Relaxed structures: Nb4ZnAlC2

In Nb4ZnAlC2, one C atom in 8 was replaced by N, O or P. All runs used one cell of 32 atoms, in which the atoms and the lattice relaxed.

Nb4ZnAlC2 (P-6m2), relaxed in HISS:
{"group": "P-6m2", "cell": {"a": 3.103, "c": 13.771}, "sites": [["Al", "1d", "1/3", "2/3", 0.5], ["C", "2i", "2/3", "1/3", 0.248], ["Nb", "2g", 0, 0, 0.3372], ["Nb", "2h", "1/3", "2/3", 0.1627], ["Zn", "1a", 0, 0, 0]]}

Nb4ZnAlC2 (P-6m2), relaxed in HSE06:
{"group": "P-6m2", "cell": {"a": 3.117, "c": 13.776}, "sites": [["Al", "1d", "1/3", "2/3", 0.5], ["C", "2i", "2/3", "1/3", 0.2481], ["Nb", "2g", 0, 0, 0.3371], ["Nb", "2h", "1/3", "2/3", 0.163], ["Zn", "1a", 0, 0, 0]]}

N substituting for C in Nb4ZnAlC2 (P-6m2), 1 in 8, relaxed in r2SCAN:
{"group": "P3m1", "cell": {"a": 6.248, "c": 13.757}, "sites": [["Al", "1b", "1/3", "2/3", 0.499], ["Al", "3d", 0.3325, 0.1662, 0.4996], ["C", "1a", 0, 0, 0.7528], ["C", "3d", 0.0001, 0.5001, 0.7531], ["C", "3d", 0.0004, 0.5002, 0.247], ["N", "1a", 0, 0, 0.2469], ["Nb", "1b", "1/3", "2/3", 0.1597], ["Nb", "1b", "1/3", "2/3", 0.8404], ["Nb", "1c", "2/3", "1/3", 0.3373], ["Nb", "1c", "2/3", "1/3", 0.6623], ["Nb", "3d", "1/6", 0.3333, 0.337], ["Nb", "3d", 0.1668, 0.3336, 0.6626], ["Nb", "3d", 0.3331, 0.1665, 0.1608], ["Nb", "3d", 0.3335, 0.1667, 0.8398], ["Zn", "1c", "2/3", "1/3", 0.001], ["Zn", "3d", 0.1639, 0.3277, 0.0003]]}

N substituting for C in Nb4ZnAlC2 (P-6m2), 1 in 8, relaxed in PBEsol:
{"group": "P3m1", "cell": {"a": 6.222, "c": 13.633}, "sites": [["Al", "1b", "1/3", "2/3", 0.4989], ["Al", "3d", 0.3325, 0.1663, 0.4996], ["C", "1a", 0, 0, 0.753], ["C", "3d", 0.0001, 0.5, 0.7533], ["C", "3d", 0.0003, 0.5001, 0.2468], ["N", "1a", 0, 0, 0.2468], ["Nb", "1b", "1/3", "2/3", 0.1599], ["Nb", "1b", "1/3", "2/3", 0.8403], ["Nb", "1c", "2/3", "1/3", 0.3366], ["Nb", "1c", "2/3", "1/3", 0.6631], ["Nb", "3d", 0.1664, 0.3327, 0.336], ["Nb", "3d", 0.1668, 0.3336, 0.6633], ["Nb", "3d", 0.3327, 0.1663, 0.161], ["Nb", "3d", 0.3334, 0.1667, 0.8398], ["Zn", "1c", "2/3", "1/3", 0.0011], ["Zn", "3d", 0.1646, 0.3292, 0.0003]]}

N substituting for C in Nb4ZnAlC2 (P-6m2), 1 in 8, relaxed in HSE06:
{"group": "P3m1", "cell": {"a": 6.228, "c": 13.748}, "sites": [["Al", "1b", "1/3", "2/3", 0.4988], ["Al", "3d", 0.3324, 0.1662, 0.4995], ["C", "1a", 0, 0, 0.7516], ["C", "3d", 0.0002, 0.5001, 0.2483], ["C", "3d", 0.5, 0.0001, 0.7518], ["N", "1a", 0, 0, 0.2482], ["Nb", "1b", "1/3", "2/3", 0.1628], ["Nb", "1b", "1/3", "2/3", 0.8375], ["Nb", "1c", "2/3", "1/3", 0.3374], ["Nb", "1c", "2/3", "1/3", 0.6622], ["Nb", "3d", 0.1665, 0.333, 0.337], ["Nb", "3d", 0.1668, 0.3335, 0.6624], ["Nb", "3d", 0.3328, 0.1664, 0.1636], ["Nb", "3d", 0.3333, 0.1667, 0.8372], ["Zn", "1c", "2/3", "1/3", 0.0012], ["Zn", "3d", 0.1653, 0.3307, 0.0004]]}

O substituting for C in Nb4ZnAlC2 (P-6m2), 1 in 8, relaxed in r2SCAN:
{"group": "P3m1", "cell": {"a": 6.241, "c": 13.779}, "sites": [["Al", "1b", "1/3", "2/3", 0.4994], ["Al", "3d", 0.3334, 0.1667, 0.4996], ["C", "1a", 0, 0, 0.7527], ["C", "3d", 0.0005, 0.5002, 0.7532], ["C", "3d", 0.0011, 0.5006, 0.2471], ["Nb", "1b", "1/3", "2/3", 0.1591], ["Nb", "1b", "1/3", "2/3", 0.8408], ["Nb", "1c", "2/3", "1/3", 0.3372], ["Nb", "1c", "2/3", "1/3", 0.6626], ["Nb", "3d", 0.1668, 0.3337, 0.6627], ["Nb", "3d", 0.1695, 0.339, 0.3386], ["Nb", "3d", 0.3336, 0.1668, 0.8396], ["Nb", "3d", 0.3391, 0.1695, 0.1594], ["O", "1a", 0, 0, 0.2469], ["Zn", "1c", "2/3", "1/3", 0.0005], ["Zn", "3d", 0.1608, 0.3217, 0.0001]]}

O substituting for C in Nb4ZnAlC2 (P-6m2), 1 in 8, relaxed in PBEsol:
{"group": "P3m1", "cell": {"a": 6.221, "c": 13.63}, "sites": [["Al", "1b", "1/3", "2/3", 0.4989], ["Al", "3d", 0.3331, 0.1665, 0.4995], ["C", "1a", 0, 0, 0.7529], ["C", "3d", 0.0003, 0.5002, 0.7533], ["C", "3d", 0.0009, 0.5005, 0.2468], ["Nb", "1b", "1/3", "2/3", 0.1591], ["Nb", "1b", "1/3", "2/3", 0.8408], ["Nb", "1c", "2/3", "1/3", 0.3366], ["Nb", "1c", "2/3", "1/3", 0.6631], ["Nb", "3d", 0.1668, 0.3336, 0.6633], ["Nb", "3d", 0.1689, 0.3377, 0.3372], ["Nb", "3d", 0.3336, 0.1668, 0.8397], ["Nb", "3d", 0.3373, 0.1687, 0.1601], ["O", "1a", 0, 0, 0.2471], ["Zn", "1c", "2/3", "1/3", 0.0012], ["Zn", "3d", 0.1622, 0.3244, 0.0002]]}

O substituting for C in Nb4ZnAlC2 (P-6m2), 1 in 8, relaxed in HSE06:
{"group": "P3m1", "cell": {"a": 6.225, "c": 13.752}, "sites": [["Al", "1b", "1/3", "2/3", 0.4989], ["Al", "3d", 0.3331, 0.1666, 0.4993], ["C", "1a", 0, 0, 0.7515], ["C", "3d", 0.0001, 0.5001, 0.7518], ["C", "3d", 0.001, 0.5005, 0.2484], ["Nb", "1b", "1/3", "2/3", 0.1621], ["Nb", "1b", "1/3", "2/3", 0.8379], ["Nb", "1c", "2/3", "1/3", 0.3373], ["Nb", "1c", "2/3", "1/3", 0.6621], ["Nb", "3d", 0.1668, 0.3336, 0.6624], ["Nb", "3d", 0.1693, 0.3385, 0.3384], ["Nb", "3d", 0.3337, 0.1668, 0.8372], ["Nb", "3d", 0.3382, 0.1691, 0.1625], ["O", "1a", 0, 0, 0.2483], ["Zn", "1c", "2/3", "1/3", 0.0012], ["Zn", "3d", 0.1628, 0.3257, 0.0003]]}

P substituting for C in Nb4ZnAlC2 (P-6m2), 1 in 8, relaxed in r2SCAN:
{"group": "P3m1", "cell": {"a": 6.34, "c": 13.737}, "sites": [["Al", "1b", "1/3", "2/3", 0.5043], ["Al", "3d", 0.3393, 0.1697, 0.5014], ["C", "1a", 0, 0, 0.7528], ["C", "3d", 0.0005, 0.5002, 0.2479], ["C", "3d", 0.5002, 0.0005, 0.7535], ["Nb", "1b", "1/3", "2/3", 0.1619], ["Nb", "1b", "1/3", "2/3", 0.8374], ["Nb", "1c", "2/3", "1/3", 0.3368], ["Nb", "1c", "2/3", "1/3", 0.6651], ["Nb", "3d", 0.1663, 0.3326, 0.6637], ["Nb", "3d", 0.1746, 0.3491, 0.3427], ["Nb", "3d", 0.3312, 0.1656, 0.8391], ["Nb", "3d", 0.3557, 0.1779, 0.1543], ["P", "1a", 0, 0, 0.2448], ["Zn", "1c", "2/3", "1/3", 0.992], ["Zn", "3d", 0.1719, 0.3439, 0.9991]]}

P substituting for C in Nb4ZnAlC2 (P-6m2), 1 in 8, relaxed in PBEsol:
{"group": "P3m1", "cell": {"a": 6.309, "c": 13.621}, "sites": [["Al", "1b", "1/3", "2/3", 0.5045], ["Al", "3d", 0.3383, 0.1691, 0.5013], ["C", "1a", 0, 0, 0.7529], ["C", "3d", 0.0004, 0.5002, 0.2475], ["C", "3d", 0.5001, 0.0002, 0.7536], ["Nb", "1b", "1/3", "2/3", 0.1615], ["Nb", "1b", "1/3", "2/3", 0.838], ["Nb", "1c", "2/3", "1/3", 0.3361], ["Nb", "1c", "2/3", "1/3", 0.6656], ["Nb", "3d", 0.1663, 0.3327, 0.6645], ["Nb", "3d", 0.175, 0.35, 0.342], ["Nb", "3d", 0.3316, 0.1658, 0.839], ["Nb", "3d", 0.3557, 0.1778, 0.1544], ["P", "1a", 0, 0, 0.2449], ["Zn", "1c", "2/3", "1/3", 0.9921], ["Zn", "3d", 0.1696, 0.3392, 0.9992]]}

P substituting for C in Nb4ZnAlC2 (P-6m2), 1 in 8, relaxed in HISS:
{"group": "P3m1", "cell": {"a": 6.287, "c": 13.742}, "sites": [["Al", "1b", "1/3", "2/3", 0.5039], ["Al", "3d", 0.3383, 0.1691, 0.5011], ["C", "1a", 0, 0, 0.7514], ["C", "3d", 0.0008, 0.5004, 0.2491], ["C", "3d", 0.5001, 0.0002, 0.7523], ["Nb", "1b", "1/3", "2/3", 0.1641], ["Nb", "1b", "1/3", "2/3", 0.8351], ["Nb", "1c", "2/3", "1/3", 0.3371], ["Nb", "1c", "2/3", "1/3", 0.6648], ["Nb", "3d", 0.1663, 0.3327, 0.6635], ["Nb", "3d", 0.1744, 0.3488, 0.3429], ["Nb", "3d", 0.3313, 0.1657, 0.8365], ["Nb", "3d", 0.3557, 0.1778, 0.1571], ["P", "1a", 0, 0, 0.2461], ["Zn", "1c", "2/3", "1/3", 0.9922], ["Zn", "3d", 0.168, 0.3359, 0.9993]]}

P substituting for C in Nb4ZnAlC2 (P-6m2), 1 in 8, relaxed in HSE06:
{"group": "P3m1", "cell": {"a": 6.316, "c": 13.744}, "sites": [["Al", "1b", "1/3", "2/3", 0.5041], ["Al", "3d", 0.3381, 0.169, 0.5011], ["C", "1a", 0, 0, 0.7513], ["C", "3d", 0.0008, 0.5004, 0.2493], ["C", "3d", 0.5001, 0.0002, 0.7521], ["Nb", "1b", "1/3", "2/3", 0.1642], ["Nb", "1b", "1/3", "2/3", 0.8349], ["Nb", "1c", "2/3", "1/3", 0.3371], ["Nb", "1c", "2/3", "1/3", 0.6648], ["Nb", "3d", 0.1664, 0.3327, 0.6635], ["Nb", "3d", 0.1746, 0.3492, 0.3429], ["Nb", "3d", 0.3314, 0.1657, 0.8362], ["Nb", "3d", 0.356, 0.178, 0.1574], ["P", "1a", 0, 0, 0.2463], ["Zn", "1c", "2/3", "1/3", 0.9921], ["Zn", "3d", 0.168, 0.3359, 0.9993]]}
